Relaxed structures: Ba2HgAsBi

One point defect at a time was put into Ba2HgAsBi: As vacancy; H interstitial. The perfect cell has 30 atoms. Its lattice was held, and the atoms relaxed.

Ba2HgAsBi (Cc), relaxed in r2SCAN:
{"group": "Cc", "cell": {"a": 4.839, "b": 17.582, "c": 8.498, "beta": 90.0}, "sites": [["As", "4a", 0.4999, 0.3342, 0.7547], ["Ba", "4a", 0.0002, 0.225, 0.616], ["Ba", "4a", 0.4999, 0.4684, 0.4987], ["Bi", "4a", 0.5, 0.0777, 0.7069], ["Hg", "4a", 0.4999, 0.0922, 0.3351]]}

Ba2HgAsBi (Cc), relaxed in PBEsol:
{"group": "Cc", "cell": {"a": 4.775, "b": 17.249, "c": 8.367, "beta": 90.0}, "sites": [["As", "4a", 0.4999, 0.3336, 0.7546], ["Ba", "4a", 0.0003, 0.226, 0.6157], ["Ba", "4a", 0.4999, 0.4683, 0.4985], ["Bi", "4a", 0.5, 0.0786, 0.7071], ["Hg", "4a", 0.4999, 0.0922, 0.3357]]}

Ba2HgAsBi (Cc), relaxed in r2SCAN+rVV10:
{"group": "Cc", "cell": {"a": 4.819, "b": 17.423, "c": 8.413, "beta": 90.0}, "sites": [["As", "4a", 0.4999, 0.3345, 0.754], ["Ba", "4a", 0.0003, 0.2261, 0.6154], ["Ba", "4a", 0.4999, 0.4692, 0.4986], ["Bi", "4a", 0, 0.4211, 0.2085], ["Hg", "4a", 0.4999, 0.0918, 0.335]]}

A neutral As vacancy in Ba2HgAsBi (Cc), 30-atom cell, relaxed in r2SCAN:
29
Lattice="-4.8387 0 8.4981 7.2581 -8.7908 0 7.2581 8.7908 0" pbc="T T T"
Ba 7.245 8.334 0.043
Ba 4.814 -0.486 0.073
Hg 2.413 1.992 1.064
Hg 7.455 1.848 1.408
Hg 11.885 1.881 1.434
As 4.768 2.753 2.014
As 7.331 -6.035 2.052
Bi 2.391 -1.848 2.453
Bi 7.307 -1.442 2.468
Bi 4.812 7.361 2.502
Ba 5.067 -3.995 3.392
Ba 2.438 4.793 3.365
Ba 7.004 4.745 3.47
Ba 9.666 0.658 4.073
Ba 0.075 0.396 4.214
Ba 4.786 0.425 4.211
Hg 2.426 -1.742 5.603
Hg 7.334 -1.557 5.615
Hg 4.778 7.165 5.636
As 4.892 -2.917 6.386
As 2.456 5.899 6.432
As -0.086 -2.902 6.458
Bi -2.422 1.419 6.558
Bi 7.256 1.437 6.59
Bi 2.424 1.327 6.678
Ba 0.057 3.984 7.526
Ba 2.395 -4.767 7.583
Ba 4.811 4.042 7.862
Ba 4.869 -0.536 8.487

A neutral As vacancy in Ba2HgAsBi (Cc), 30-atom cell, relaxed in PBEsol:
29
Lattice="-4.7749 0 8.3672 7.1624 -8.6243 0 7.1624 8.6243 0" pbc="T T T"
Ba 4.789 -0.502 0.034
Ba 7.11 8.133 0.011
Hg 2.372 1.674 1.254
Hg 7.319 1.771 1.382
Hg 11.769 1.807 1.404
As 7.206 -5.881 2.042
As 4.729 2.729 1.99
Bi 2.359 -1.624 2.401
Bi 7.231 -1.391 2.421
Bi 4.738 7.231 2.457
Ba 4.962 -3.869 3.27
Ba 2.407 4.681 3.278
Ba 6.954 4.691 3.355
Ba 9.554 0.685 4.021
Ba 0.031 0.442 4.176
Ba 4.749 0.455 4.162
Hg 2.38 -1.652 5.543
Hg 7.245 -1.534 5.523
Hg 4.712 7.027 5.561
As 4.814 -2.859 6.241
As -0.061 -2.889 6.326
As 2.411 5.731 6.312
Bi -2.404 1.354 6.542
Bi 7.171 1.433 6.509
Bi 2.397 1.346 6.579
Ba 0.008 3.899 7.405
Ba 2.405 -4.688 7.471
Ba 4.753 3.938 7.701
Ba 4.81 -0.516 8.343

A neutral H interstitial in Ba2HgAsBi (Cc), 30-atom cell, relaxed in r2SCAN:
31
Lattice="-4.8387 0 8.4981 7.2581 -8.7908 0 7.2581 8.7908 0" pbc="T T T"
Ba 7.282 8.25 0.025
Ba 4.819 -0.555 0.061
Ba 9.668 -0.451 0.056
Hg 7.193 1.615 1.391
Hg 12.162 1.608 1.382
Hg 2.416 1.675 1.449
As 9.685 2.817 1.694
As 7.24 -5.86 2.068
As 4.849 2.942 2.137
Bi 2.418 -1.356 2.524
Bi 7.255 -1.345 2.53
Bi 4.844 7.425 2.513
Ba 2.39 4.888 3.248
Ba 4.605 -4.134 3.432
Ba 7.529 4.661 3.4
Ba -0.012 0.536 4.269
Ba 4.835 0.517 4.288
Ba 9.695 0.864 4.256
H 2.436 -5.135 4.786
Hg 7.319 -1.563 5.639
Hg 4.77 7.252 5.621
Hg 2.418 -1.578 5.689
As -0.038 -2.796 6.32
As 2.407 5.913 6.322
As 4.886 -2.803 6.373
Bi 7.269 1.341 6.735
Bi 2.375 1.38 6.724
Bi -2.392 1.387 6.791
Ba 4.852 3.975 7.26
Ba 2.407 -4.773 7.381
Ba 0.002 4.019 7.556

A neutral H interstitial in Ba2HgAsBi (Cc), 30-atom cell, relaxed in PBEsol:
31
Lattice="-4.7749 0 8.3672 7.1624 -8.6243 0 7.1624 8.6243 0" pbc="T T T"
Ba 7.188 8.1 0.026
Ba 4.756 -0.538 0.06
Ba 9.539 -0.449 0.056
Hg 2.387 1.641 1.425
Hg 7.099 1.581 1.368
Hg 11.998 1.567 1.365
As 9.557 2.775 1.678
As 7.143 -5.736 2.036
As 4.786 2.904 2.102
Bi 2.387 -1.34 2.479
Bi 7.153 -1.345 2.484
Bi 4.786 7.257 2.467
Ba 2.359 4.775 3.207
Ba 7.425 4.559 3.346
Ba 4.55 -4.071 3.375
Ba -0.012 0.531 4.203
Ba 4.772 0.518 4.224
Ba 9.565 0.828 4.193
H 2.402 -5.069 4.713
Hg 4.713 7.121 5.539
Hg 2.389 -1.546 5.589
Hg 7.213 -1.534 5.551
As -0.032 -2.749 6.219
As 2.376 5.8 6.225
As 4.815 -2.763 6.271
Bi 7.174 1.337 6.631
Bi 2.344 1.374 6.62
Bi -2.363 1.387 6.679
Ba 4.788 3.917 7.15
Ba 2.374 -4.664 7.285
Ba 0.004 3.963 7.443

A neutral H interstitial in Ba2HgAsBi (Cc), 30-atom cell, relaxed in r2SCAN+rVV10:
31
Lattice="-4.8194 0 8.4128 7.2291 -8.7114 0 7.2291 8.7114 0" pbc="T T T"
Ba 7.255 8.19 0.026
Ba 4.8 -0.536 0.059
Ba 9.628 -0.443 0.053
Hg 7.165 1.594 1.379
Hg 12.11 1.582 1.373
Hg 2.409 1.651 1.44
As 9.646 2.791 1.674
As 7.209 -5.809 2.057
As 4.832 2.918 2.128
Bi 2.409 -1.359 2.487
Bi 7.224 -1.358 2.49
Bi 4.826 7.332 2.474
Ba 2.378 4.824 3.224
Ba 4.594 -4.109 3.393
Ba 7.494 4.61 3.361
Ba -0.014 0.52 4.227
Ba 4.818 0.502 4.246
Ba 9.656 0.842 4.212
H 2.425 -5.091 4.742
Hg 2.409 -1.56 5.631
Hg 7.29 -1.544 5.585
Hg 4.75 7.198 5.571
As -0.037 -2.767 6.257
As 4.866 -2.78 6.31
As 2.397 5.865 6.266
Bi 2.365 1.388 6.644
Bi 7.241 1.347 6.658
Bi -2.383 1.4 6.712
Ba 4.834 3.95 7.177
Ba 2.395 -4.712 7.328
Ba 0.003 4.001 7.49
